Relaxed structures: Ga3BP3Sb

One point defect at a time was put into Ga3BP3Sb: B vacancy; P-on-Ga antisite (site 2 of 3). The perfect cell has 32 atoms. Its lattice was held, and the atoms relaxed.

A neutral B vacancy in Ga3BP3Sb (P3m1), 32-atom cell, relaxed in PBEsol (VASP):
{"group": "P3m1", "cell": {"a": 7.545, "c": 12.746}, "sites": [["B", "3d", 0.0253, 0.5126, 0.9947], ["Ga", "1a", 0, 0, 0.5219], ["Ga", "1c", "2/3", "1/3", 0.2576], ["Ga", "1c", "2/3", "1/3", 0.7651], ["Ga", "3d", 0.0009, 0.5005, 0.5055], ["Ga", "3d", 0.1197, 0.2395, 0.261], ["Ga", "3d", 0.1713, 0.3426, 0.7588], ["P", "1a", 0, 0, 0.7072], ["P", "1c", "2/3", "1/3", 0.4405], ["P", "1c", "2/3", "1/3", 0.9514], ["P", "3d", 0.1633, 0.3265, 0.4445], ["P", "3d", 0.1888, 0.3776, 0.9448], ["P", "3d", 0.5023, 0.0046, 0.6919], ["Sb", "1a", 0, 0, 0.035], ["Sb", "3d", 0.0284, 0.5142, 0.1755]]}

A neutral P-on-Ga antisite (site 2 of 3) in Ga3BP3Sb (P3m1), 32-atom cell, relaxed in PBEsol (VASP):
{"group": "P3m1", "cell": {"a": 7.545, "c": 12.746}, "sites": [["B", "1b", "1/3", "2/3", 0.9843], ["B", "3d", 0.3582, 0.1791, 0.9791], ["Ga", "1a", 0, 0, 0.2574], ["Ga", "1b", "1/3", "2/3", 0.5089], ["Ga", "3d", 0.0007, 0.5004, 0.7593], ["Ga", "3d", 0.3323, 0.1662, 0.5087], ["Ga", "3d", 0.5008, 0.0017, 0.2616], ["P", "1a", 0, 0, 0.4406], ["P", "1a", 0, 0, 0.7594], ["P", "1a", 0, 0, 0.9356], ["P", "1b", "1/3", "2/3", 0.6938], ["P", "3d", 0.3307, 0.1654, 0.6947], ["P", "3d", 0.5001, 0.0003, 0.4441], ["P", "3d", 0.5069, 0.0139, 0.9424], ["Sb", "1b", "1/3", "2/3", 0.1637], ["Sb", "3d", 0.3356, 0.1678, 0.1596]]}
